Relaxed structures: PtAu3

The outermost plane of Au on both faces of a (110) film of PtAu3 was replaced by Fe, Cu or Ag. The film has 16 atoms in its cell. They relaxed, at the in-plane lattice that an earlier step gave it.

A (110) film of PtAu3, about 8 Å thick ({100} on the underlying cubic axes), relaxed in PBEsol (GPAW):
16
Lattice="8.0504 0 0 0 4.0718 0 0 0 19.1079" pbc="T T F"
Au 1.933 0 6.484
Au 6.118 0 6.484
Au 4.025 2.036 6.468
Pt 0 2.036 6.695
Au 4.025 0 8.488
Au 2.02 2.036 8.542
Au 6.03 2.036 8.542
Pt 0 0 8.577
Pt 0 2.036 10.531
Au 2.02 0 10.566
Au 6.03 0 10.566
Au 4.025 2.036 10.62
Pt 0 0 12.413
Au 4.025 0 12.64
Au 1.933 2.036 12.624
Au 6.118 2.036 12.624

A (110) film of PtAu3, about 8 Å thick ({100} on the underlying cubic axes), with Fe for the outermost Au, spin-polarized, relaxed in PBEsol (GPAW):
16
Lattice="8.0504 0 0 0 4.0718 0 0 0 19.1726" pbc="T T F"
Fe 4.025 2.036 6.714
Fe 1.726 0 6.789
Fe 6.324 0 6.789
Pt 0 2.036 6.763
Au 4.025 0 8.338
Au 2.077 2.036 8.549
Au 5.973 2.036 8.549
Pt 0 0 8.642
Pt 0 2.036 10.531
Au 2.077 0 10.623
Au 5.973 0 10.623
Au 4.025 2.036 10.835
Pt 0 0 12.41
Fe 1.726 2.036 12.383
Fe 6.324 2.036 12.383
Fe 4.025 0 12.458

A (110) film of PtAu3, about 8 Å thick ({100} on the underlying cubic axes), with Cu for the outermost Au, relaxed in PBEsol (GPAW):
16
Lattice="8.0504 0 0 0 4.0718 0 0 0 19.1726" pbc="T T F"
Pt 0 2.036 6.844
Cu 4.025 2.036 6.801
Cu 1.776 0 6.853
Cu 6.274 0 6.853
Au 4.025 0 8.365
Au 2.091 2.036 8.563
Au 5.959 2.036 8.563
Pt 0 0 8.677
Pt 0 2.036 10.496
Au 2.091 0 10.61
Au 5.959 0 10.61
Au 4.025 2.036 10.807
Pt 0 0 12.329
Cu 1.776 2.036 12.319
Cu 6.274 2.036 12.319
Cu 4.025 0 12.371

A (110) film of PtAu3, about 8 Å thick ({100} on the underlying cubic axes), with Ag for the outermost Au, relaxed in PBEsol (GPAW):
16
Lattice="8.0504 0 0 0 4.0718 0 0 0 19.1726" pbc="T T F"
Ag 1.906 0 6.535
Ag 6.144 0 6.535
Ag 4.025 2.036 6.517
Pt 0 2.036 6.801
Au 4.025 0 8.477
Pt 0 0 8.631
Au 2.053 2.036 8.565
Au 5.998 2.036 8.565
Pt 0 2.036 10.541
Au 2.053 0 10.607
Au 5.998 0 10.607
Au 4.025 2.036 10.696
Pt 0 0 12.371
Ag 1.906 2.036 12.638
Ag 6.144 2.036 12.638
Ag 4.025 0 12.656
